Crystal record: Ti6C5N (C2/m)

This crystal was modelled from TiN (Fm-3m) by replacing 83.3% of the N by C in an ordered pattern.

How was it computed?
Structure relaxed by LDA in a DFT program. Relaxed separately: the machine-learned potential PET-OMAD-S.

Computing times, on virtual CPUs of a shared Intel Xeon (Granite Rapids) server
Method | k-points | One run
LDA | 7×8×8 | 2.3 min on 2 CPUs
r2SCAN | 7×8×8 | 6.6 min on 1 CPU
PET-OMAD-S | n/a | under 1 s on 1 CPU
One run is the wall time to compute the 12-atom cell from scratch, at fixed geometry with those k-points, plus any analysis of its bands, orbitals and charges, which differs between methods.

The density of states is a broadened average over interpolated bands, and can be 20% or more from the value at the Fermi level itself. The formation energy's elemental references include diamond-cubic C.

What does the calculation predict?
Formation energy (eV/atom): LDA gives −1.168, PET-OMAD-S gives −1.133
Volume per atom (Å³): LDA gives 9.56, PET-OMAD-S gives 9.78
Bulk modulus (GPa): LDA gives 290, PET-OMAD-S gives 269
Density of states within 0.4 eV of E_F (states/eV per atom): LDA gives 0.20
Shear modulus (GPa): LDA gives 215, PET-OMAD-S gives 161
Highest phonon at Γ (cm⁻¹): LDA gives 746, PET-OMAD-S gives 717

It has no band gap in LDA, and the states at the Fermi level are mainly Ti d and C p.

What is known of its stability?
At 0 K, LDA finds no imaginary vibration at the zone centre.

Where are the atoms?
The crystal is monoclinic, C2/m (No. 12), with a = 5.199 Å, b = 9.008 Å, c = 5.198 Å, β = 109.5°. Its sites are C 4h (0, 0.167, 1/2), 2d (0, 1/2, 1/2), 4g (0, 0.333, 0); N 2a (0, 0, 0); Ti 8j (0.249, 0.166, 0.250), 4i (0.249, 0, 0.750).